Relaxed structures from a DFT study of interstitial P in GeSe2 (I-42d)

They can include metastable forms and reference structures, such as a clean host or a free molecule. Learned potentials proposed many of the starting structures, and made any amorphous part.

A periodic cell (Ge16PSe32, charge +1), relaxed in DD-RSH-CAM:
49
Lattice="-11.5864 0 0 0 -11.5864 0 -5.7932 -5.7932 9.6418" pbc="T T T"
Ge -5.822 -11.584 0.01
Ge -11.461 -5.862 0.135
Se -4.148 -4.277 1.039
Se -1.495 -1.487 0.993
Se -7.081 -7.3 1.084
Se -10.234 -10.182 1.153
Se -4.355 -10.198 1.215
Se -1.392 -7.181 1.327
Se -10.002 -4.018 1.32
Se -7.155 -1.5 1.267
Ge -5.541 -2.843 2.311
Ge -11.668 -8.829 2.436
Ge -5.741 -8.712 2.41
Ge -11.692 -2.634 2.469
P -8.883 -4.588 3.42
Se -6.679 -4.615 3.422
Se -4.217 -12.986 3.624
Se -13.128 -10.225 3.631
Se -7.224 -10.113 3.602
Se -10.241 -7.395 3.627
Se -4.314 -7.308 3.65
Se -12.969 -4.238 3.61
Se -10.481 -12.697 3.757
Ge -9.196 -14.325 4.837
Ge -8.661 -8.691 4.809
Ge -14.434 -14.445 4.868
Ge -14.477 -8.738 4.863
Se -7.348 -13.187 5.793
Se -13.045 -7.239 5.995
Se -7.349 -7.105 5.962
Se -4.29 -4.316 6.024
Se -4.295 -10.162 6.119
Se -9.97 -10.142 6.143
Se -13.036 -13.059 6.162
Se -10.375 -4.186 6.331
Ge -8.513 -11.658 7.215
Ge -14.487 -5.83 7.216
Ge -8.799 -5.704 7.212
Ge -14.431 -11.573 7.327
Se -7.259 -15.904 8.35
Se -16 -7.241 8.337
Se -9.989 -13.01 8.45
Se -7.007 -10.24 8.427
Se -10.174 -7.192 8.414
Se -13.15 -15.985 8.532
Se -12.95 -10.148 8.475
Se -15.771 -13.034 8.629
Ge -5.842 -5.781 9.515
Ge -11.434 -11.558 9.627

A periodic cell (Ge16PSe32, net moment 1 μB), relaxed in DD-RSH-CAM:
49
Lattice="-11.5864 0 0 0 -11.5864 0 -5.7932 -5.7932 9.6418" pbc="T T T"
Ge -5.813 -0.009 0.012
Ge -5.869 -5.804 0.058
P -10.525 -3.969 0.687
Se -10.24 -10.071 1.135
Se -4.362 -10.204 1.239
Se -7.224 -7.358 1.222
Se -1.51 -7.185 1.186
Se -4.394 -4.369 1.214
Se -7.22 -1.475 1.225
Se -1.574 -1.221 1.176
Se -9.267 -4.972 2.122
Ge -11.748 -2.78 2.242
Ge -11.705 -8.694 2.353
Ge -5.781 -8.747 2.434
Ge -5.72 -2.836 2.429
Se -10.154 -13.082 3.448
Se -13.057 -4.255 3.536
Se -4.237 -12.973 3.555
Se -13.147 -10.1 3.577
Se -7.288 -10.141 3.617
Se -4.396 -7.274 3.644
Se -10.338 -7.336 3.713
Se -6.917 -4.197 3.923
Ge -8.776 -2.923 4.717
Ge -14.453 -14.431 4.803
Ge -8.773 -8.741 4.802
Ge -2.932 -8.668 4.854
Se -10.275 -10.153 5.947
Se -10.204 -4.369 5.923
Se -7.44 -13.021 5.985
Se -4.352 -10.129 6.04
Se -7.366 -7.256 5.974
Se -4.28 -4.298 6.01
Se -13.051 -13.011 6.055
Se -13.071 -7.24 6.055
Ge -14.528 -11.593 7.235
Ge -8.879 -11.597 7.164
Ge -8.769 -5.766 7.161
Ge -14.469 -5.744 7.22
Se -7.301 -15.898 8.297
Se -7.409 -10.176 8.308
Se -16.021 -13.007 8.386
Se -10.181 -7.195 8.395
Se -15.986 -7.129 8.386
Se -13.048 -15.943 8.481
Se -10.24 -13.01 8.46
Se -13.102 -10.181 8.479
Ge -5.933 -11.565 9.506
Ge -5.878 -17.294 9.558

A periodic cell (Ge16PSe32, charge -1), relaxed in DD-RSH-CAM:
49
Lattice="-11.5864 0 0 0 -11.5864 0 -5.7932 -5.7932 9.6418" pbc="T T T"
Ge -0.145 -5.776 0.025
Ge -5.78 -11.608 0.106
P -10.526 -3.901 0.727
Se -10.312 -10.131 1.142
Se -4.368 -4.351 1.129
Se -1.648 -1.276 1.069
Se -7.213 -7.272 1.211
Se -1.576 -7.296 1.169
Se -4.357 -10.137 1.286
Se -7.19 -1.546 1.255
Se -8.89 -4.402 2.127
Ge -11.819 -2.74 2.265
Ge -11.729 -8.715 2.381
Ge -5.811 -8.69 2.454
Ge -5.698 -2.928 2.479
Se -4.206 -12.998 3.522
Se -10.225 -7.29 3.503
Se -13.122 -4.277 3.502
Se -10.444 -13.024 3.634
Se -7.292 -10.132 3.599
Se -13.131 -10.126 3.657
Se -4.405 -7.249 3.69
Se -6.702 -4.229 4.143
Ge -8.917 -3.132 4.358
Ge -8.8 -8.711 4.746
Ge -14.451 -14.432 4.815
Ge -2.953 -8.681 4.881
Se -7.573 -13.157 5.769
Se -10.252 -4.414 5.876
Se -10.238 -10.105 5.98
Se -7.395 -7.252 5.957
Se -13.089 -12.991 6.085
Se -4.385 -10.128 6.075
Se -13.07 -7.253 6.058
Se -4.227 -4.272 6.121
Ge -8.813 -11.665 7.07
Ge -8.801 -5.758 7.127
Ge -14.582 -11.609 7.286
Ge -14.412 -5.743 7.286
Se -7.273 -15.905 8.215
Se -7.361 -10.256 8.297
Se -10.245 -13.027 8.376
Se -13.111 -10.172 8.438
Se -15.931 -7.157 8.419
Se -10.169 -7.181 8.432
Se -16.021 -13.011 8.512
Se -13.005 -15.947 8.558
Ge -5.911 -5.747 9.514
Ge -11.629 -11.585 9.626

A periodic cell (Ge16PSe32, charge -2, net moment 1 μB), relaxed in DD-RSH-CAM:
49
Lattice="-11.5864 0 0 0 -11.5864 0 -5.7932 -5.7932 9.6418" pbc="T T T"
Ge -0.159 -5.758 0.04
Ge -5.779 -11.632 0.163
P -10.529 -3.897 0.73
Se -4.337 -4.318 1.043
Se -1.683 -1.3 1.005
Se -10.327 -10.122 1.109
Se -7.201 -7.262 1.216
Se -1.603 -7.299 1.162
Se -4.336 -10.136 1.302
Se -7.181 -1.571 1.315
Se -8.883 -4.415 2.077
Ge -11.831 -2.726 2.253
Ge -11.74 -8.713 2.361
Ge -5.797 -8.682 2.451
Ge -5.677 -3.004 2.499
Se -4.193 -13.035 3.514
Se -10.226 -7.291 3.476
Se -13.131 -4.29 3.476
Se -10.59 -12.95 3.64
Se -7.291 -10.112 3.59
Se -13.114 -10.115 3.677
Se -4.413 -7.255 3.73
Se -6.593 -4.371 4.095
Ge -8.878 -3.044 4.337
Ge -8.809 -8.703 4.744
Ge -14.445 -14.462 4.813
Ge -2.948 -8.684 4.904
Se -7.489 -13.071 5.839
Se -10.285 -4.369 5.893
Se -10.232 -10.12 5.964
Se -7.429 -7.245 5.974
Se -13.092 -13.01 6.093
Se -4.395 -10.147 6.062
Se -13.05 -7.262 6.077
Se -4.216 -4.316 6.117
Ge -8.766 -11.631 7.089
Ge -8.864 -5.729 7.104
Ge -14.593 -11.628 7.279
Ge -14.391 -5.744 7.309
Se -7.272 -15.925 8.175
Se -10.24 -13.007 8.345
Se -13.103 -10.194 8.405
Se -7.387 -10.201 8.372
Se -15.916 -7.159 8.434
Se -10.184 -7.176 8.448
Se -16.051 -13.001 8.511
Se -13.009 -15.969 8.62
Ge -5.932 -5.761 9.501
Ge -11.613 -11.58 9.618

A periodic cell (Ge16PSe32, charge -3), relaxed in DD-RSH-CAM:
49
Lattice="-11.5864 0 0 0 -11.5864 0 -5.7932 -5.7932 9.6418" pbc="T T T"
Ge -5.822 -11.552 0.045
Ge -11.447 -5.887 0.012
Se -9.902 -4.222 0.679
Se -4.41 -4.392 0.948
Se -10.187 -10.091 1.242
Se -6.989 -7.261 1.197
Se -4.362 -10.237 1.345
Se -7.206 -1.451 1.253
Se -1.496 -1.186 1.321
Se -1.256 -7.054 1.545
Ge -11.634 -2.917 2.224
Ge -5.751 -3.048 2.258
Ge -5.726 -8.686 2.538
Ge -11.548 -8.723 2.597
Se -4.426 -13.13 3.532
Se -7.288 -4.389 3.473
Se -13.174 -4.228 3.541
Se -10.213 -13.064 3.621
Se -7.236 -10.15 3.674
Se -12.967 -10.137 3.814
Se -10.065 -7.382 3.842
Se -4.213 -7.489 3.888
Ge -8.668 -2.882 4.668
Ge -2.965 -14.469 4.808
Ge -8.642 -8.838 5.031
Ge -14.317 -8.858 5.338
Se -13.102 -6.682 5.624
Se -7.162 -13.047 5.791
Se -4.434 -10.497 5.821
Se -10.061 -4.382 5.876
Se -13.118 -13.054 6.068
Se -7.255 -7.303 6.192
Se -4.403 -4.197 6.158
Se -10.044 -10.304 6.274
Ge -8.704 -5.745 7.238
Ge -14.455 -5.641 7.223
Ge -14.782 -11.866 7.256
Ge -8.536 -11.865 7.308
Se -13.26 -8.949 7.646
Se -7.257 -15.872 8.406
Se -16.218 -13.353 8.387
Se -10.19 -7.15 8.411
Se -7.157 -10.327 8.461
Se -15.836 -7.112 8.481
Se -13.062 -15.852 8.569
Se -9.539 -13.415 8.673
P -13.786 -10.669 8.947
Ge -11.483 -11.792 9.127
Ge -5.831 -17.309 9.635

A periodic cell (Ge16PSe32, charge -3), relaxed in DD-RSH-CAM:
49
Lattice="-11.5864 0 0 0 -11.5864 0 -5.7932 -5.7932 9.6418" pbc="T T T"
Ge -11.528 -5.909 0.047
Ge -5.815 -11.542 0.075
Se -4.449 -4.394 0.982
Se -10.111 -4.229 0.982
Se -1.415 -1.326 1.125
Se -10.17 -10.139 1.224
Se -7.111 -7.27 1.26
Se -7.207 -1.428 1.297
Se -4.367 -10.212 1.36
Se -1.346 -7.174 1.472
Ge -5.767 -3.017 2.304
Ge -11.619 -2.858 2.292
Ge -11.594 -8.793 2.562
Ge -5.735 -8.664 2.555
Se -13.115 -4.281 3.439
Se -4.376 -13.129 3.526
Se -7.261 -4.388 3.53
Se -10.179 -13.075 3.616
Se -7.228 -10.147 3.686
Se -10.094 -7.378 3.726
Se -12.991 -10.166 3.787
Se -4.285 -7.419 3.838
Ge -8.664 -2.92 4.738
Ge -2.888 -2.892 4.756
Ge -8.668 -8.793 4.957
Ge -14.337 -8.796 5.362
Se -12.851 -6.584 5.686
Se -7.182 -13.022 5.819
Se -4.457 -10.572 5.869
Se -10.108 -4.415 5.885
Se -13.076 -13.094 6.047
Se -4.287 -4.213 6.109
Se -10.068 -10.255 6.199
Se -7.288 -7.288 6.157
Ge -14.31 -5.639 7.187
Ge -14.735 -11.871 7.26
Ge -8.592 -11.792 7.267
Ge -8.722 -5.756 7.251
Se -13.125 -8.943 7.661
Se -7.24 -15.878 8.375
Se -15.763 -7.127 8.38
Se -16.182 -13.334 8.459
Se -9.762 -13.344 8.516
Se -7.21 -10.317 8.486
Se -10.181 -7.16 8.457
Se -13.068 -15.833 8.655
P -13.71 -10.651 8.923
Ge -11.604 -11.768 9.333
Ge -5.742 -5.741 9.53

A periodic cell (Ge16PSe32, atomic moments summing to 0.6 μB), relaxed in r2SCAN+rVV10:
49
Lattice="-11.5864 0 0 0 -11.5864 0 -5.7932 -5.7932 9.6418" pbc="T T T"
Ge -5.786 -5.747 0.008
Se -1.505 -1.39 1.067
Se -7.228 -1.265 1.079
Se -10.159 -10.094 1.159
Se -4.346 -10.034 1.236
Se -7.218 -7.187 1.231
Se -10.232 -4.294 1.15
Se -4.356 -4.253 1.161
Se -1.461 -7.235 1.251
Ge -11.669 -2.81 2.323
Ge -5.818 -2.744 2.274
Ge -11.576 -8.673 2.419
Ge -5.779 -8.606 2.469
P -7.619 -3.971 3.088
Se -10.366 -12.885 3.577
Se -4.386 -12.949 3.591
Se -12.968 -10.145 3.64
Se -7.22 -10.102 3.621
Se -10.109 -7.247 3.632
Se -4.218 -7.245 3.644
Se -13.092 -4.259 3.551
Se -6.629 -5.24 4.519
Ge -8.804 -14.308 4.645
Ge -2.882 -14.359 4.765
Ge -8.755 -8.767 4.842
Ge -14.421 -8.712 4.845
Se -7.305 -13.006 5.943
Se -10.107 -4.312 5.869
Se -13.045 -12.919 5.995
Se -10.225 -10.239 5.976
Se -13.008 -7.2 6.024
Se -4.331 -10.092 6.056
Se -4.269 -4.14 6.12
Se -7.375 -7.585 6.353
Ge -8.674 -5.71 7.134
Ge -8.742 -11.619 7.209
Ge -14.429 -5.715 7.205
Ge -14.502 -11.551 7.268
Se -7.229 -15.851 8.343
Se -13.017 -15.777 8.345
Se -7.294 -10.197 8.433
Se -15.927 -7.13 8.377
Se -10.162 -7.063 8.399
Se -15.934 -13.019 8.46
Se -10.163 -13.035 8.463
Se -13.042 -10.112 8.454
Ge -5.825 -17.298 9.577
Ge -11.576 -17.182 9.579
Ge -5.846 -11.611 9.633
